Relaxed structures: Hf3Ti5Si8

In Hf3Ti5Si8, one Si atom in 16 (site 4 of 8) was replaced by Ga, Ge or Sb. All runs used one cell of 32 atoms, in which the atoms and the lattice relaxed.

Ga substituting for Si (site 4 of 8) in Hf3Ti5Si8 (Pm), 1 in 16, relaxed in r2SCAN:
32
Lattice="0 -7.3662 0 -6.6831 -3.6831 0.0069 0.0106 3.6831 -10.1988" pbc="T T T"
Ti -5.458 -3.683 -9.554
Ti -5.456 0 -9.583
Si -3.603 -5.526 -9.424
Si -3.603 -1.84 -9.424
Si -0.254 -1.843 -8.442
Si -0.254 1.843 -8.442
Ti -2.155 -3.683 -8.314
Ti -2.129 0 -8.304
Ga -6.297 -7.366 -6.982
Ti -4.468 -5.484 -7.018
Si -6.328 -3.683 -7.016
Ti -4.468 -1.882 -7.018
Si -3.054 -3.683 -5.868
Si -3.109 0 -5.878
Hf -1.169 -5.549 -5.769
Hf -1.169 -1.817 -5.769
Hf -5.523 -7.366 -4.397
Si -3.584 -5.522 -4.388
Hf -5.533 -3.683 -4.448
Si -3.584 -1.844 -4.388
Ti -2.197 -7.366 -3.184
Si -0.383 -5.525 -3.208
Ti -2.194 -3.683 -3.178
Si -0.383 -1.841 -3.208
Hf -4.526 -5.523 -1.875
Hf -4.526 -1.843 -1.875
Si -6.486 -3.683 -1.761
Si -6.483 -7.366 -1.745
Si -2.996 -7.366 -0.68
Si -2.993 -3.683 -0.678
Ti -1.198 -5.526 -0.627
Ti -1.198 -1.84 -0.627

Ga substituting for Si (site 4 of 8) in Hf3Ti5Si8 (Pm), 1 in 16, relaxed in PBEsol:
32
Lattice="0 -7.336 0 -6.6372 -3.668 0.0081 0.0124 3.668 -10.1477" pbc="T T T"
Ti -5.416 -3.668 -9.502
Ti -5.415 0 -9.53
Si -3.577 -5.504 -9.367
Si -3.577 -1.832 -9.367
Si -0.249 -1.836 -8.408
Si -0.249 1.836 -8.408
Ti -2.132 -3.668 -8.275
Ti -2.108 0 -8.265
Ti -4.437 -5.461 -6.979
Si -6.279 -3.668 -6.975
Ti -4.437 -1.875 -6.979
Ga -6.249 -7.336 -6.942
Si -3.087 0 -5.859
Si -3.031 -3.668 -5.848
Hf -1.158 -5.527 -5.744
Hf -1.158 -1.809 -5.744
Hf -5.487 -7.336 -4.371
Si -3.558 -5.499 -4.359
Hf -5.496 -3.668 -4.42
Si -3.558 -1.837 -4.359
Ti -2.184 -7.336 -3.168
Si -0.386 -5.503 -3.197
Ti -2.182 -3.668 -3.163
Si -0.386 -1.833 -3.197
Hf -4.497 -5.5 -1.861
Hf -4.497 -1.836 -1.861
Si -6.439 -7.336 -1.726
Si -6.443 -3.668 -1.741
Si -2.972 -7.336 -0.683
Si -2.97 -3.668 -0.681
Ti -1.191 -5.503 -0.626
Ti -1.191 -1.833 -0.626

Ge substituting for Si (site 4 of 8) in Hf3Ti5Si8 (Pm), 1 in 16, relaxed in r2SCAN:
32
Lattice="0 -7.383 0 -6.6704 -3.6915 0.0062 0.0095 3.6915 -10.1808" pbc="T T T"
Ti -5.449 -3.692 -9.535
Ti -5.453 0 -9.549
Si -3.596 -5.538 -9.407
Si -3.596 -1.845 -9.407
Si -0.269 -1.827 -8.447
Si -0.269 1.827 -8.447
Ti -2.133 -3.692 -8.294
Ti -2.129 0 -8.286
Ge -6.282 -7.383 -6.968
Ti -4.466 -5.51 -7.002
Si -6.308 -3.692 -7
Ti -4.466 -1.873 -7.002
Si -3.061 -3.692 -5.852
Si -3.09 0 -5.859
Hf -1.164 -5.556 -5.766
Hf -1.164 -1.827 -5.766
Hf -5.511 -7.383 -4.396
Si -3.578 -5.536 -4.377
Hf -5.521 -3.692 -4.436
Si -3.578 -1.847 -4.377
Ti -2.191 -7.383 -3.179
Si -0.383 -5.537 -3.206
Ti -2.19 -3.692 -3.177
Si -0.383 -1.846 -3.206
Hf -4.517 -5.536 -1.868
Hf -4.517 -1.847 -1.868
Si -6.47 -3.692 -1.756
Si -6.469 -7.383 -1.745
Si -2.989 -7.383 -0.677
Si -2.987 -3.692 -0.676
Ti -1.198 -5.54 -0.634
Ti -1.198 -1.843 -0.634

Ge substituting for Si (site 4 of 8) in Hf3Ti5Si8 (Pm), 1 in 16, relaxed in PBEsol:
32
Lattice="0 -7.3556 0 -6.6216 -3.6778 0.008 0.0122 3.6778 -10.1306" pbc="T T T"
Ti -5.404 -3.678 -9.484
Ti -5.408 0 -9.496
Si -3.566 -5.517 -9.35
Si -3.566 -1.838 -9.35
Si -0.264 -1.821 -8.415
Si -0.264 1.821 -8.415
Ti -2.109 -3.678 -8.255
Ti -2.107 0 -8.248
Ti -4.433 -5.49 -6.963
Si -6.256 -3.678 -6.959
Ti -4.433 -1.866 -6.963
Ge -6.23 -7.356 -6.927
Si -3.037 -3.678 -5.832
Si -3.067 0 -5.84
Hf -1.151 -5.535 -5.743
Hf -1.151 -1.821 -5.743
Hf -5.472 -7.356 -4.369
Hf -5.482 -3.678 -4.407
Si -3.55 -5.515 -4.348
Si -3.55 -1.84 -4.348
Ti -2.178 -7.356 -3.163
Si -0.386 -5.517 -3.195
Ti -2.176 -3.678 -3.161
Si -0.386 -1.839 -3.195
Hf -4.486 -5.515 -1.854
Hf -4.486 -1.84 -1.854
Si -6.423 -7.356 -1.725
Si -6.423 -3.678 -1.735
Si -2.964 -7.356 -0.681
Si -2.962 -3.678 -0.679
Ti -1.19 -5.52 -0.633
Ti -1.19 -1.836 -0.633

Sb substituting for Si (site 4 of 8) in Hf3Ti5Si8 (Pm), 1 in 16, relaxed in r2SCAN:
32
Lattice="0 -7.4411 0 -6.692 -3.7206 -0.0022 -0.0034 3.7206 -10.2374" pbc="T T T"
Ti -5.473 -3.721 -9.606
Ti -5.496 0 -9.649
Si -3.625 -5.581 -9.48
Si -3.625 -1.86 -9.48
Si -0.335 -1.775 -8.559
Si -0.335 1.775 -8.559
Ti -2.172 -3.721 -8.341
Ti -2.19 0 -8.324
Si -6.33 -3.721 -7.055
Sb -6.253 -7.441 -6.994
Ti -4.408 -5.468 -7.048
Ti -4.408 -1.973 -7.048
Si -3.135 0 -5.878
Hf -1.195 -5.658 -5.777
Si -3.021 -3.721 -5.841
Hf -1.195 -1.783 -5.777
Hf -5.534 -3.721 -4.471
Si -3.591 -5.572 -4.391
Si -3.591 -1.869 -4.391
Hf -5.503 -7.441 -4.337
Ti -2.202 -7.441 -3.2
Si -0.388 -5.583 -3.223
Ti -2.193 -3.721 -3.182
Si -0.388 -1.859 -3.223
Hf -4.54 -5.577 -1.878
Hf -4.54 -1.864 -1.878
Si -6.499 -3.721 -1.787
Si -6.497 -7.441 -1.749
Si -3.008 -7.441 -0.692
Ti -1.223 -5.589 -0.667
Si -3.007 -3.721 -0.684
Ti -1.223 -1.853 -0.667

Sb substituting for Si (site 4 of 8) in Hf3Ti5Si8 (Pm), 1 in 16, relaxed in PBEsol:
32
Lattice="0 -7.4172 0 -6.6364 -3.7086 0.0007 0.001 3.7086 -10.1869" pbc="T T T"
Ti -5.42 -3.709 -9.553
Ti -5.443 0 -9.591
Si -3.59 -5.563 -9.421
Si -3.59 -1.855 -9.421
Si -0.325 -1.772 -8.525
Si -0.325 1.772 -8.525
Ti -2.14 -3.709 -8.303
Ti -2.164 0 -8.286
Sb -6.193 -7.417 -6.952
Ti -4.375 -5.445 -7.008
Si -6.272 -3.709 -7.014
Ti -4.375 -1.972 -7.008
Si -3.113 0 -5.862
Hf -1.179 -5.64 -5.755
Si -2.991 -3.709 -5.82
Hf -1.179 -1.777 -5.755
Si -3.559 -5.554 -4.361
Hf -5.489 -3.709 -4.441
Si -3.559 -1.863 -4.361
Hf -5.459 -7.417 -4.308
Ti -2.186 -7.417 -3.186
Si -0.39 -5.566 -3.212
Ti -2.176 -3.709 -3.167
Si -0.39 -1.852 -3.212
Hf -4.504 -5.559 -1.863
Hf -4.504 -1.858 -1.863
Si -6.446 -3.709 -1.765
Si -6.445 -7.417 -1.727
Si -2.98 -7.417 -0.695
Ti -1.214 -5.571 -0.666
Si -2.979 -3.709 -0.687
Ti -1.214 -1.847 -0.666
